Relaxed structures: In2Ga2PAs3

A uniaxial stress strained In2Ga2PAs3 along [0001]. Positive strain is tensile. The atoms and the rest of the lattice relaxed, so that the only stress is the imposed one.

In2Ga2PAs3 (P3m1), relaxed in LDA (GPAW):
{"group": "P3m1", "cell": {"a": 4.067, "c": 13.464}, "sites": [["As", "1a", 0, 0, 0.4436], ["As", "1c", "2/3", "1/3", 0.1768], ["As", "1c", "2/3", "1/3", 0.6826], ["Ga", "1c", "2/3", "1/3", 0.5016], ["Ga", "1c", "2/3", "1/3", 0.9956], ["In", "1a", 0, 0, 0.2504], ["In", "1a", 0, 0, 0.7565], ["P", "1a", 0, 0, 0.9439]]}

In2Ga2PAs3 (P3m1), relaxed in vdW-DF3-opt2 (Quantum ESPRESSO):
{"group": "P3m1", "cell": {"a": 4.132, "c": 13.713}, "sites": [["As", "1a", 0, 0, 0.444], ["As", "1c", "2/3", "1/3", 0.1759], ["As", "1c", "2/3", "1/3", 0.6822], ["Ga", "1c", "2/3", "1/3", 0.5019], ["Ga", "1c", "2/3", "1/3", 0.9954], ["In", "1a", 0, 0, 0.2503], ["In", "1a", 0, 0, 0.7569], ["P", "1a", 0, 0, 0.9443]]}

In2Ga2PAs3 (P3m1), relaxed in r2SCAN+rVV10+SOC (our DFT code):
{"group": "P3m1", "cell": {"a": 4.092, "c": 13.578}, "sites": [["As", "1a", 0, 0, 0.4442], ["As", "1c", "2/3", "1/3", 0.1761], ["As", "1c", "2/3", "1/3", 0.6817], ["Ga", "1c", "2/3", "1/3", 0.5018], ["Ga", "1c", "2/3", "1/3", 0.996], ["In", "1a", 0, 0, 0.2505], ["In", "1a", 0, 0, 0.7563], ["P", "1a", 0, 0, 0.9444]]}

In2Ga2PAs3 (P3m1), relaxed in CAM-B3LYP (our DFT code):
{"group": "P3m1", "cell": {"a": 4.112, "c": 13.617}, "sites": [["As", "1a", 0, 0, 0.4438], ["As", "1c", "2/3", "1/3", 0.1771], ["As", "1c", "2/3", "1/3", 0.6825], ["Ga", "1c", "2/3", "1/3", 0.502], ["Ga", "1c", "2/3", "1/3", 0.9965], ["In", "1a", 0, 0, 0.2499], ["In", "1a", 0, 0, 0.7556], ["P", "1a", 0, 0, 0.9436]]}

In2Ga2PAs3 (P3m1), relaxed in vdW-DF2 (SIESTA):
{"group": "P3m1", "cell": {"a": 4.312, "c": 14.279}, "sites": [["As", "1a", 0, 0, 0.4435], ["As", "1c", "2/3", "1/3", 0.1766], ["As", "1c", "2/3", "1/3", 0.6833], ["Ga", "1c", "2/3", "1/3", 0.5025], ["Ga", "1c", "2/3", "1/3", 0.9958], ["In", "1a", 0, 0, 0.2493], ["In", "1a", 0, 0, 0.7564], ["P", "1a", 0, 0, 0.9437]]}

In2Ga2PAs3 (P3m1), +1.2% uniaxial strain along [0001], relaxed in r2SCAN (our DFT code):
{"group": "P3m1", "cell": {"a": 4.101, "c": 13.787}, "sites": [["As", "1a", 0, 0, 0.4438], ["As", "1c", "2/3", "1/3", 0.1757], ["As", "1c", "2/3", "1/3", 0.6814], ["Ga", "1c", "2/3", "1/3", 0.5024], ["Ga", "1c", "2/3", "1/3", 0.9965], ["In", "1a", 0, 0, 0.2507], ["In", "1a", 0, 0, 0.7566], ["P", "1a", 0, 0, 0.9438]]}

In2Ga2PAs3 (P3m1), +1.2% uniaxial strain along [0001], relaxed in PBEsol (our DFT code):
{"group": "P3m1", "cell": {"a": 4.089, "c": 13.746}, "sites": [["As", "1a", 0, 0, 0.4437], ["As", "1c", "2/3", "1/3", 0.1755], ["As", "1c", "2/3", "1/3", 0.6816], ["Ga", "1c", "2/3", "1/3", 0.5022], ["Ga", "1c", "2/3", "1/3", 0.9959], ["In", "1a", 0, 0, 0.2509], ["In", "1a", 0, 0, 0.7573], ["P", "1a", 0, 0, 0.944]]}

In2Ga2PAs3 (P3m1), +1.2% uniaxial strain along [0001], relaxed in r2SCAN+rVV10+SOC (our DFT code):
{"group": "P3m1", "cell": {"a": 4.082, "c": 13.74}, "sites": [["As", "1a", 0, 0, 0.4438], ["As", "1c", "2/3", "1/3", 0.1755], ["As", "1c", "2/3", "1/3", 0.6812], ["Ga", "1c", "2/3", "1/3", 0.5024], ["Ga", "1c", "2/3", "1/3", 0.9964], ["In", "1a", 0, 0, 0.251], ["In", "1a", 0, 0, 0.7569], ["P", "1a", 0, 0, 0.9439]]}

In2Ga2PAs3 (P3m1), +1.2% uniaxial strain along [0001], relaxed in CAM-B3LYP (our DFT code):
{"group": "P3m1", "cell": {"a": 4.103, "c": 13.78}, "sites": [["As", "1a", 0, 0, 0.4434], ["As", "1c", "2/3", "1/3", 0.1766], ["As", "1c", "2/3", "1/3", 0.6821], ["Ga", "1c", "2/3", "1/3", 0.5024], ["Ga", "1c", "2/3", "1/3", 0.9969], ["In", "1a", 0, 0, 0.2504], ["In", "1a", 0, 0, 0.756], ["P", "1a", 0, 0, 0.9432]]}

In2Ga2PAs3 (P3m1), +1.2% uniaxial strain along [0001], relaxed in vdW-DF2 (SIESTA):
{"group": "P3m1", "cell": {"a": 4.303, "c": 14.451}, "sites": [["As", "1a", 0, 0, 0.4431], ["As", "1c", "2/3", "1/3", 0.1763], ["As", "1c", "2/3", "1/3", 0.6829], ["Ga", "1c", "2/3", "1/3", 0.5028], ["Ga", "1c", "2/3", "1/3", 0.9961], ["In", "1a", 0, 0, 0.2497], ["In", "1a", 0, 0, 0.7568], ["P", "1a", 0, 0, 0.9433]]}

In2Ga2PAs3 (P3m1), +2.4% uniaxial strain along [0001], relaxed in r2SCAN (our DFT code):
{"group": "P3m1", "cell": {"a": 4.093, "c": 13.951}, "sites": [["As", "1a", 0, 0, 0.4435], ["As", "1c", "2/3", "1/3", 0.1752], ["As", "1c", "2/3", "1/3", 0.681], ["Ga", "1c", "2/3", "1/3", 0.5029], ["Ga", "1c", "2/3", "1/3", 0.9968], ["In", "1a", 0, 0, 0.2511], ["In", "1a", 0, 0, 0.7571], ["P", "1a", 0, 0, 0.9434]]}

In2Ga2PAs3 (P3m1), +2.4% uniaxial strain along [0001], relaxed in PBEsol (our DFT code):
{"group": "P3m1", "cell": {"a": 4.079, "c": 13.909}, "sites": [["As", "1a", 0, 0, 0.4433], ["As", "1c", "2/3", "1/3", 0.175], ["As", "1c", "2/3", "1/3", 0.6812], ["Ga", "1c", "2/3", "1/3", 0.5027], ["Ga", "1c", "2/3", "1/3", 0.9963], ["In", "1a", 0, 0, 0.2513], ["In", "1a", 0, 0, 0.7577], ["P", "1a", 0, 0, 0.9435]]}

In2Ga2PAs3 (P3m1), +2.4% uniaxial strain along [0001], relaxed in r2SCAN+rVV10+SOC (our DFT code):
{"group": "P3m1", "cell": {"a": 4.074, "c": 13.903}, "sites": [["As", "1a", 0, 0, 0.4434], ["As", "1c", "2/3", "1/3", 0.175], ["As", "1c", "2/3", "1/3", 0.6808], ["Ga", "1c", "2/3", "1/3", 0.5028], ["Ga", "1c", "2/3", "1/3", 0.9967], ["In", "1a", 0, 0, 0.2514], ["In", "1a", 0, 0, 0.7574], ["P", "1a", 0, 0, 0.9435]]}

In2Ga2PAs3 (P3m1), +2.4% uniaxial strain along [0001], relaxed in CAM-B3LYP (our DFT code):
{"group": "P3m1", "cell": {"a": 4.095, "c": 13.943}, "sites": [["As", "1a", 0, 0, 0.4431], ["As", "1c", "2/3", "1/3", 0.1762], ["As", "1c", "2/3", "1/3", 0.6818], ["Ga", "1c", "2/3", "1/3", 0.5028], ["Ga", "1c", "2/3", "1/3", 0.9972], ["In", "1a", 0, 0, 0.2507], ["In", "1a", 0, 0, 0.7564], ["P", "1a", 0, 0, 0.9429]]}

In2Ga2PAs3 (P3m1), +2.4% uniaxial strain along [0001], relaxed in vdW-DF2 (SIESTA):
{"group": "P3m1", "cell": {"a": 4.295, "c": 14.622}, "sites": [["As", "1a", 0, 0, 0.4429], ["As", "1c", "2/3", "1/3", 0.1759], ["As", "1c", "2/3", "1/3", 0.6827], ["Ga", "1c", "2/3", "1/3", 0.5031], ["Ga", "1c", "2/3", "1/3", 0.9964], ["In", "1a", 0, 0, 0.2499], ["In", "1a", 0, 0, 0.7572], ["P", "1a", 0, 0, 0.943]]}

In2Ga2PAs3 (P3m1), +3.6% uniaxial strain along [0001], relaxed in r2SCAN (our DFT code):
{"group": "P3m1", "cell": {"a": 4.085, "c": 14.114}, "sites": [["As", "1a", 0, 0, 0.4432], ["As", "1c", "2/3", "1/3", 0.1748], ["As", "1c", "2/3", "1/3", 0.6807], ["Ga", "1c", "2/3", "1/3", 0.5032], ["Ga", "1c", "2/3", "1/3", 0.9971], ["In", "1a", 0, 0, 0.2514], ["In", "1a", 0, 0, 0.7576], ["P", "1a", 0, 0, 0.9431]]}

In2Ga2PAs3 (P3m1), +3.6% uniaxial strain along [0001], relaxed in PBEsol (our DFT code):
{"group": "P3m1", "cell": {"a": 4.07, "c": 14.072}, "sites": [["As", "1a", 0, 0, 0.443], ["As", "1c", "2/3", "1/3", 0.1746], ["As", "1c", "2/3", "1/3", 0.6808], ["Ga", "1c", "2/3", "1/3", 0.5031], ["Ga", "1c", "2/3", "1/3", 0.9967], ["In", "1a", 0, 0, 0.2516], ["In", "1a", 0, 0, 0.7581], ["P", "1a", 0, 0, 0.9431]]}

In2Ga2PAs3 (P3m1), +3.6% uniaxial strain along [0001], relaxed in LDA (GPAW):
{"group": "P3m1", "cell": {"a": 4.037, "c": 13.947}, "sites": [["As", "1a", 0, 0, 0.4424], ["As", "1c", "2/3", "1/3", 0.1753], ["As", "1c", "2/3", "1/3", 0.6813], ["Ga", "1c", "2/3", "1/3", 0.5031], ["Ga", "1c", "2/3", "1/3", 0.9969], ["In", "1a", 0, 0, 0.2517], ["In", "1a", 0, 0, 0.7579], ["P", "1a", 0, 0, 0.9424]]}

In2Ga2PAs3 (P3m1), +3.6% uniaxial strain along [0001], relaxed in vdW-DF3-opt2 (Quantum ESPRESSO):
{"group": "P3m1", "cell": {"a": 4.104, "c": 14.207}, "sites": [["As", "1a", 0, 0, 0.4429], ["As", "1c", "2/3", "1/3", 0.1745], ["As", "1c", "2/3", "1/3", 0.681], ["Ga", "1c", "2/3", "1/3", 0.5033], ["Ga", "1c", "2/3", "1/3", 0.9966], ["In", "1a", 0, 0, 0.2515], ["In", "1a", 0, 0, 0.7582], ["P", "1a", 0, 0, 0.9429]]}

In2Ga2PAs3 (P3m1), +3.6% uniaxial strain along [0001], relaxed in r2SCAN+rVV10+SOC (our DFT code):
{"group": "P3m1", "cell": {"a": 4.065, "c": 14.066}, "sites": [["As", "1a", 0, 0, 0.4431], ["As", "1c", "2/3", "1/3", 0.1746], ["As", "1c", "2/3", "1/3", 0.6804], ["Ga", "1c", "2/3", "1/3", 0.5032], ["Ga", "1c", "2/3", "1/3", 0.997], ["In", "1a", 0, 0, 0.2518], ["In", "1a", 0, 0, 0.7578], ["P", "1a", 0, 0, 0.9431]]}

In2Ga2PAs3 (P3m1), +3.6% uniaxial strain along [0001], relaxed in CAM-B3LYP (our DFT code):
{"group": "P3m1", "cell": {"a": 4.086, "c": 14.107}, "sites": [["As", "1a", 0, 0, 0.4429], ["As", "1c", "2/3", "1/3", 0.176], ["As", "1c", "2/3", "1/3", 0.6815], ["Ga", "1c", "2/3", "1/3", 0.5032], ["Ga", "1c", "2/3", "1/3", 0.9975], ["In", "1a", 0, 0, 0.2509], ["In", "1a", 0, 0, 0.7565], ["P", "1a", 0, 0, 0.9426]]}

In2Ga2PAs3 (P3m1), +3.6% uniaxial strain along [0001], relaxed in vdW-DF2 (SIESTA):
{"group": "P3m1", "cell": {"a": 4.288, "c": 14.794}, "sites": [["As", "1a", 0, 0, 0.4427], ["As", "1c", "2/3", "1/3", 0.1756], ["As", "1c", "2/3", "1/3", 0.6824], ["Ga", "1c", "2/3", "1/3", 0.5033], ["Ga", "1c", "2/3", "1/3", 0.9966], ["In", "1a", 0, 0, 0.2502], ["In", "1a", 0, 0, 0.7575], ["P", "1a", 0, 0, 0.9427]]}

In2Ga2PAs3 (P3m1), +3.6% uniaxial strain along [0001], other dimensions held, relaxed in r2SCAN (our DFT code):
{"group": "P3m1", "cell": {"a": 4.111, "c": 14.114}, "sites": [["As", "1a", 0, 0, 0.4433], ["As", "1c", "2/3", "1/3", 0.1752], ["As", "1c", "2/3", "1/3", 0.681], ["Ga", "1c", "2/3", "1/3", 0.5031], ["Ga", "1c", "2/3", "1/3", 0.997], ["In", "1a", 0, 0, 0.2511], ["In", "1a", 0, 0, 0.7572], ["P", "1a", 0, 0, 0.9432]]}

In2Ga2PAs3 (P3m1), +3.6% uniaxial strain along [0001], other dimensions held, relaxed in PBEsol (our DFT code):
{"group": "P3m1", "cell": {"a": 4.099, "c": 14.072}, "sites": [["As", "1a", 0, 0, 0.4432], ["As", "1c", "2/3", "1/3", 0.1751], ["As", "1c", "2/3", "1/3", 0.6812], ["Ga", "1c", "2/3", "1/3", 0.503], ["Ga", "1c", "2/3", "1/3", 0.9966], ["In", "1a", 0, 0, 0.2512], ["In", "1a", 0, 0, 0.7576], ["P", "1a", 0, 0, 0.9432]]}

In2Ga2PAs3 (P3m1), +3.6% uniaxial strain along [0001], other dimensions held, relaxed in r2SCAN+rVV10+SOC (our DFT code):
{"group": "P3m1", "cell": {"a": 4.092, "c": 14.066}, "sites": [["As", "1a", 0, 0, 0.4433], ["As", "1c", "2/3", "1/3", 0.175], ["As", "1c", "2/3", "1/3", 0.6808], ["Ga", "1c", "2/3", "1/3", 0.503], ["Ga", "1c", "2/3", "1/3", 0.997], ["In", "1a", 0, 0, 0.2513], ["In", "1a", 0, 0, 0.7574], ["P", "1a", 0, 0, 0.9432]]}

In2Ga2PAs3 (P3m1), +3.6% uniaxial strain along [0001], other dimensions held, relaxed in CAM-B3LYP (our DFT code):
{"group": "P3m1", "cell": {"a": 4.112, "c": 14.107}, "sites": [["As", "1a", 0, 0, 0.443], ["As", "1c", "2/3", "1/3", 0.1763], ["As", "1c", "2/3", "1/3", 0.6819], ["Ga", "1c", "2/3", "1/3", 0.5031], ["Ga", "1c", "2/3", "1/3", 0.9975], ["In", "1a", 0, 0, 0.2504], ["In", "1a", 0, 0, 0.756], ["P", "1a", 0, 0, 0.9426]]}

In2Ga2PAs3 (P3m1), +3.6% uniaxial strain along [0001], other dimensions held, relaxed in vdW-DF2 (SIESTA):
{"group": "P3m1", "cell": {"a": 4.312, "c": 14.794}, "sites": [["As", "1a", 0, 0, 0.4427], ["As", "1c", "2/3", "1/3", 0.1759], ["As", "1c", "2/3", "1/3", 0.6827], ["Ga", "1c", "2/3", "1/3", 0.5032], ["Ga", "1c", "2/3", "1/3", 0.9965], ["In", "1a", 0, 0, 0.2499], ["In", "1a", 0, 0, 0.7572], ["P", "1a", 0, 0, 0.9428]]}
